Relaxed structures: Sc2GaN3

In Sc2GaN3, one Sc atom in 8 (site 3 of 3) was replaced by Ti or Hf. All runs used one cell of 24 atoms, in which the atoms and the lattice relaxed.

Sc2GaN3 (P-1), relaxed in PBE (VASP):
{"group": "P-1", "cell": {"a": 3.142, "b": 5.457, "c": 8.241, "alpha": 107.63, "beta": 100.99, "gamma": 90.0}, "sites": [["Ga", "2i", 0.1669, 0.3295, 0.3338], ["N", "2i", 0.0831, 0.9077, 0.1663], ["N", "2i", 0.2541, 0.7456, 0.5083], ["N", "2i", 0.4143, 0.5869, 0.8285], ["Sc", "1c", 0, 0.5, 0], ["Sc", "1d", 0.5, 0, 0], ["Sc", "2i", 0.3318, 0.1755, 0.6635]]}

Ti substituting for Sc (site 3 of 3) in Sc2GaN3 (P-1), 1 in 8, relaxed in PBE (VASP):
24
Lattice="0.0006 -6.2286 0.0012 1.9023 -3.1135 -5.1136 6.3136 -1.5586 4.9923" pbc="T T T"
N 2.8 -6.223 -3.829
N 2.784 -3.12 -3.824
Sc 0.97 -6.226 -2.563
Sc 3.719 -4.654 -2.55
Sc 0.96 -3.112 -2.576
Sc 3.723 -7.804 -2.543
N 4.749 -9.345 -1.342
N 4.652 -6.231 -1.272
N 1.901 -4.661 -1.241
N 1.878 -1.566 -1.245
Sc 8.205 -9.349 -0.126
Ga 5.402 -7.79 -0.056
Sc 8.179 -6.223 -0.144
Ga 5.395 -4.67 -0.058
Ga 2.73 -6.228 -0.011
Ga 2.6 -3.111 0.021
N 6.34 -9.339 1.123
N 3.621 -7.753 1.15
N 6.29 -6.231 1.167
N 3.624 -4.714 1.162
Sc 4.518 -3.114 2.405
Ti 4.599 -6.225 2.52
N 5.435 -7.74 3.638
N 5.427 -4.722 3.641

Hf substituting for Sc (site 3 of 3) in Sc2GaN3 (P-1), 1 in 8, relaxed in PBE (VASP):
24
Lattice="0.0018 -6.2757 0.0018 1.8976 -3.1369 -5.1233 6.3654 -1.5721 5.0281" pbc="T T T"
N 2.808 -6.274 -3.824
N 2.794 -3.14 -3.82
Sc 0.968 -6.285 -2.567
Sc 0.971 -3.128 -2.567
Sc 3.697 -7.844 -2.54
Sc 3.69 -4.707 -2.546
N 4.697 -9.414 -1.288
N 4.657 -6.276 -1.237
N 1.897 -4.703 -1.243
N 1.886 -1.573 -1.245
Ga 5.485 -7.854 -0.072
Ga 5.478 -4.7 -0.072
Ga 2.737 -6.276 -0.035
Sc 0.013 -4.711 0.006
Ga 2.689 -3.139 0.013
N 6.378 -9.414 1.145
N 3.629 -7.835 1.172
N 6.366 -6.278 1.177
N 3.629 -4.721 1.175
Hf 4.577 -6.278 2.467
Sc 4.563 -3.14 2.455
N 5.476 -7.83 3.699
N 5.472 -4.727 3.701
Sc 6.358 -3.137 5.023

Hf substituting for Sc (site 3 of 3) in Sc2GaN3 (P-1), 1 in 8, relaxed in SCAN (VASP):
24
Lattice="0.0004 -6.2355 0.0009 1.8678 -3.1171 -5.0823 6.3195 -1.5599 5.0065" pbc="T T T"
N 2.782 -6.233 -3.8
N 2.772 -3.121 -3.796
Sc 3.666 -7.792 -2.522
Sc 0.953 -6.242 -2.546
Sc 3.662 -4.677 -2.526
Sc 0.956 -3.107 -2.544
N 4.635 -9.354 -1.254
N 4.604 -6.236 -1.209
N 1.882 -4.673 -1.229
N 1.87 -1.562 -1.232
Sc 8.177 -6.235 -0.082
Ga 5.413 -7.811 -0.049
Ga 2.72 -6.237 -0.035
Sc 0.012 -4.678 0.008
Ga 5.427 -4.664 -0.047
Ga 2.681 -3.121 0
N 6.314 -9.351 1.149
N 3.606 -7.782 1.16
N 6.3 -6.234 1.182
N 3.606 -4.691 1.165
Hf 4.542 -6.234 2.466
Sc 4.518 -3.12 2.453
N 5.418 -7.772 3.692
N 5.417 -4.699 3.692
